Relaxed structures: PbS

In PbS, one S atom in 16 was replaced by P, Se or Br. All runs used one cell of 32 atoms, in which the atoms and the lattice relaxed.

Br substituting for S in PbS (Fm-3m), 1 in 16, relaxed in PBE:
{"group": "Im-3m", "cell": {"a": 12.079}, "sites": [["Br", "2a", 0, 0, 0], ["Pb", "8c", 0.25, 0.25, 0.25], ["Pb", "12d", 0, 0.25, 0.5], ["Pb", "12e", 0, 0, 0.2633], ["S", "6b", 0, 0, 0.5], ["S", "24h", 0, 0.25, 0.25]]}
